Relaxed structures: CuTaNbSb3

In CuTaNbSb3, every Cu atom was replaced by Co, Zn, Ag or Au. Each began in the structure of CuTaNbSb3, and the atoms and the lattice relaxed within its symmetry.

CoTaNbSb3 (I212121), spin-polarized, relaxed in PBEsol (VASP):
{"group": "I2_12_12_1", "cell": {"a": 5.255, "b": 5.257, "c": 16.517}, "sites": [["Co", "4b", 0.25, 0.4891, 0.5], ["Nb", "4c", 0, 0.25, 0.8727], ["Sb", "4b", 0.25, 0.0104, 0], ["Sb", "4c", 0, 0.25, 0.1917], ["Sb", "4c", 0, 0.25, 0.6913], ["Ta", "4c", 0, 0.25, 0.3754]]}

ZnTaNbSb3 (I212121), relaxed in PBEsol (VASP):
{"group": "I2_12_12_1", "cell": {"a": 5.317, "b": 5.317, "c": 16.717}, "sites": [["Nb", "4c", 0, 0.25, 0.8789], ["Sb", "4a", 0.2495, 0, 0.75], ["Sb", "4c", 0, 0.25, 0.0559], ["Sb", "4c", 0, 0.25, 0.5563], ["Ta", "4c", 0, 0.25, 0.379], ["Zn", "4a", 0.2494, 0.5, 0.25]]}

AgTaNbSb3 (I212121), relaxed in PBEsol (VASP):
{"group": "I2_12_12_1", "cell": {"a": 5.418, "b": 5.418, "c": 16.658}, "sites": [["Ag", "4b", 0.25, 0.4996, 0.5], ["Nb", "4c", 0, 0.25, 0.8673], ["Sb", "4b", 0.25, 0.0006, 0], ["Sb", "4c", 0, 0.25, 0.192], ["Sb", "4c", 0, 0.25, 0.6918], ["Ta", "4c", 0, 0.25, 0.3675]]}

AuTaNbSb3 (I212121), relaxed in PBEsol (VASP):
{"group": "I2_12_12_1", "cell": {"a": 5.416, "b": 5.416, "c": 16.708}, "sites": [["Au", "4b", 0.25, 0.4981, 0.5], ["Nb", "4c", 0, 0.25, 0.8678], ["Sb", "4b", 0.25, 0.0019, 0], ["Sb", "4c", 0, 0.25, 0.193], ["Sb", "4c", 0, 0.25, 0.6929], ["Ta", "4c", 0, 0.25, 0.3681]]}

AgTaNbSb3 (I212121), held on the lattice of CuTaNbSb3, relaxed in r2SCAN (VASP):
{"group": "I2_12_12_1", "cell": {"a": 5.322, "b": 5.322, "c": 16.756}, "sites": [["Ag", "4b", 0.25, 0.4997, 0], ["Nb", "4c", 0, 0.25, 0.8672], ["Sb", "4b", 0.25, 0.0001, 0.5], ["Sb", "4c", 0, 0.25, 0.1927], ["Sb", "4c", 0, 0.25, 0.6926], ["Ta", "4c", 0, 0.25, 0.3674]]}

AgTaNbSb3 (I212121), held on the lattice of CuTaNbSb3, relaxed in PBEsol (VASP):
{"group": "I2_12_12_1", "cell": {"a": 5.28, "b": 5.281, "c": 16.616}, "sites": [["Ag", "4b", 0.25, 0.4996, 0.5], ["Nb", "4c", 0, 0.25, 0.8674], ["Sb", "4b", 0.25, 0.0006, 0], ["Sb", "4c", 0, 0.25, 0.1927], ["Sb", "4c", 0, 0.25, 0.6927], ["Ta", "4c", 0, 0.25, 0.3676]]}
